CuCo3Pt2 (P2/m)

This crystal was built from FeCo3Ni2 (P2/m; itself made from Co by substitution) by replacing Ni by Pt, then replacing Fe by Cu.

Our DFT code relaxed the cell in PBEsol, with our DFT code's soft PAW datasets, plane waves to 420 eV, Gaussian smearing of 0.1 eV. That geometry also served for TASK (VASP). A copy was also relaxed with the machine-learned potential PET-OMat-S.

Computing times, on virtual CPUs of a shared AMD EPYC server
Method | k-points | One run
PBEsol (our DFT code) | 9×14×6 | 2.1 min on 1 CPU
TASK (VASP) | 9×14×6 | not given
r2SCAN (our DFT code) | 9×14×6 | 58 s on 2 CPUs
PET-OMat-S | n/a | under 1 s on 1 CPU
PBEsol+DMFT (w2dynamics) | 14×8×6 | not given
One run is the wall time to compute the 6-atom cell from scratch, at fixed geometry with those k-points, plus any analysis of its bands, orbitals and charges, which differs between methods. DMFT's k-points and times are for primitive cells, which can have fewer atoms, and one run covers its bands and all the iterations of its loop.

TASK is a meta-GGA for band gaps, whose exchange depends strongly on the kinetic energy density, with LDA correlation. The density of states is a broadened average over interpolated bands, and can be 20% or more from the value at the Fermi level itself. Bulk CuCo3Pt2 was computed with parallel spins. At its relaxed geometry under PBEsol, the lower of two antiparallel starts ends about 50 meV per magnetic atom higher, and no other order was tried.

The crystal is monoclinic (P2/m). Its primitive cell in POSCAR format:
CuCo3Pt2
1.0
4.4762 0 -0.0118
0 2.6209 0
-0.0164 0 6.3102
Cu Co Pt
1 3 2
Direct
0 0 0
0.1747 0.5 0.6757
0.5 0.5 0
0.8253 0.5 0.3243
0.3206 0 0.3298
0.6794 0 0.6702

Property | PBEsol | PET-OMat-S | TASK
Formation energy (eV/atom) | 0.017 | −0.007 | n/a
Spin moment per atom (μB) | 0.98 | n/a | 1.17
Volume per atom (Å³) | 12.34 | 12.87 | n/a
Bulk modulus (GPa) | 230 | 179 | n/a
Density of states at E_F (states/eV per atom) | 1.17 | n/a | 0.79
Shear modulus (GPa) | 108 | 88 | n/a

It has no band gap in PBEsol, and the states at the Fermi level are mainly Co d. The force field EAM disagrees on the shear modulus, giving 55 GPa. Local-orbital PBEsol in the program CP2K has no result, as it didn't converge within the allowed steps. Dynamical mean-field theory (PBEsol+DMFT in w2dynamics; U = 7.3 eV and J = 0.88 eV on Co d) describes the paramagnet at 600 K. Such results depend on U and J. The paramagnet is a metal whose quasiparticles are damped, so its mass enhancement is rough. It has a mass enhancement of 2.8 and unscreened d moments of up to 1.2 μB.

At 0 K, PBEsol finds no imaginary vibration at the zone centre.